Hf3ZrO8 (P-1)

This crystal was built from Hf3ZrO8 (I-42m; itself made from HfO2 by substitution) by rearranging the Zr and Hf atoms into a pattern of space group P-1.

Method
PBE: plane-wave DFT (VASP), gave the structure
HSE06@PBE: hybrid DFT (GPAW), at the PBE geometry
revTPSS: meta-GGA DFT (VASP), at the PBE geometry

Computing times, on virtual CPUs of a shared server
Method | k-points | One run
PBE (VASP) | 4×4×3 | not given
revTPSS (VASP) | 4×4×3 | not given
HSE06@PBE (GPAW) | 2×2×2 | 5.4 min on 8 CPUs
One run is the wall time to compute the 24-atom cell from scratch, at fixed geometry with those k-points, plus any analysis of its bands, orbitals and charges, which differs between methods.

Properties
Property | Method and value
Band gap (eV) | PBE gives 4.42, HSE06@PBE gives 6.39, revTPSS gives 4.52
Formation energy (eV/atom) | PBE gives −3.491
Volume per atom (Å³) | PBE gives 11.30
Harmonic-mean electron mass (m_e) | PBE gives 0.922, revTPSS gives 1.028

In PBE the gap is indirect; the valence edge is mainly O p; the conduction edge is mainly Zr d and Hf d. The machine-learned potential MACE-MPA-0 has no result, as it relaxes the crystal to another structure.

Structure
data_Hf3ZrO8
_symmetry_space_group_name_H-M 'P-1'
_symmetry_Int_Tables_number 2
_cell_length_a 6.356
_cell_length_b 6.358
_cell_length_c 7.195
_cell_angle_alpha 90
_cell_angle_beta 90
_cell_angle_gamma 68.92
loop_
_atom_site_label
_atom_site_fract_x
_atom_site_fract_y
_atom_site_fract_z
O1 0.3478 0.0952 0.8751
O2 0.1532 0.4007 0.6234
O3 0.4008 0.6542 0.1264
O4 0.0971 0.8469 0.3765
O5 0.904 0.1507 0.1265
O6 0.5967 0.347 0.3763
O7 0.1539 0.4012 0.1266
O8 0.3485 0.0956 0.375
Zr1 0.7502 0.4998 0.1255
Hf1 0.2499 0 0.6245
Hf2 0.2507 0.0009 0.1255
Hf3 0.2505 0.501 0.3755